Relaxed structures: KHS

In KHS, a fraction x of the K atoms was replaced by Cs. Every composition used one cell of 12 atoms with 4 of these sites, and the atoms and the lattice relaxed.

KHS (R3m), relaxed in r2SCAN+SOC (our DFT code):
{"group": "R3m", "cell": {"a": 4.954, "c": 9.79}, "sites": [["H", "3a", 0, 0, 0.6333], ["K", "3a", 0, 0, 0.9988], ["S", "3a", 0, 0, 0.4959]]}

KHS (R3m), relaxed in LDA (CP2K):
{"group": "R3m", "cell": {"a": 4.811, "c": 9.281}, "sites": [["H", "3a", 0, 0, 0.6387], ["K", "3a", 0, 0, 0.9972], ["S", "3a", 0, 0, 0.4922]]}

CsK3H4S4 (R3m), relaxed in PBEsol (our DFT code) (doubtful: two programs disagree under PBEsol):
{"group": "R3m", "cell": {"a": 10.18, "c": 9.852}, "sites": [["Cs", "3a", 0, 0, 0.0149], ["H", "3a", 0, 0, 0.3627], ["H", "9b", 0.1678, 0.3356, 0.6999], ["K", "9b", 0.1686, 0.3371, 0.3326], ["S", "3a", 0, 0, 0.5007], ["S", "9b", 0.009, 0.5045, 0.5041]]}

CsKH2S2 (Pm), relaxed in PBEsol (our DFT code):
{"group": "Pm", "cell": {"a": 4.468, "b": 5.272, "c": 6.903, "beta": 102.25}, "sites": [["Cs", "1a", 0.9856, 0, 0.9965], ["H", "1a", 0.2679, 0, 0.6347], ["H", "1b", 0.7685, 0.5, 0.1251], ["K", "1b", 0.5031, 0.5, 0.4989], ["S", "1a", 0.002, 0, 0.4957], ["S", "1b", 0.4848, 0.5, 0.0052]]}

CsKH2S2 (Pm), relaxed in r2SCAN+SOC (our DFT code):
{"group": "Pm", "cell": {"a": 4.558, "b": 5.326, "c": 7.009, "beta": 102.17}, "sites": [["Cs", "1a", 0.985, 0, 0.9957], ["H", "1a", 0.2652, 0, 0.6342], ["H", "1b", 0.7612, 0.5, 0.1246], ["K", "1b", 0.5036, 0.5, 0.4978], ["S", "1a", 0.0103, 0, 0.4964], ["S", "1b", 0.4867, 0.5, 0.0074]]}

Cs3KH4S4 (R3m), relaxed in PBEsol (our DFT code):
{"group": "R3m", "cell": {"a": 10.676, "c": 10.262}, "sites": [["Cs", "9b", 0.0015, 0.5007, 0.5019], ["H", "3a", 0, 0, 0.8734], ["H", "9b", 0.0047, 0.5024, 0.8679], ["K", "3a", 0, 0, 0.4999], ["S", "3a", 0, 0, 0.0057], ["S", "9b", 0.1692, 0.3384, 0.3333]]}

CsHS (R3m), relaxed in r2SCAN (our DFT code):
{"group": "R3m", "cell": {"a": 5.53, "c": 10.575}, "sites": [["Cs", "3a", 0, 0, 0.0014], ["H", "3a", 0, 0, 0.6269], ["S", "3a", 0, 0, 0.4998]]}

CsHS (R3m), relaxed in r2SCAN+SOC (our DFT code):
{"group": "R3m", "cell": {"a": 5.53, "c": 10.573}, "sites": [["Cs", "3a", 0, 0, 0.0014], ["H", "3a", 0, 0, 0.6269], ["S", "3a", 0, 0, 0.4997]]}

CsHS (R3m), relaxed in LDA (CP2K):
{"group": "R3m", "cell": {"a": 5.319, "c": 10.248}, "sites": [["Cs", "3a", 0, 0, 0.0014], ["H", "3a", 0, 0, 0.6294], ["S", "3a", 0, 0, 0.4972]]}
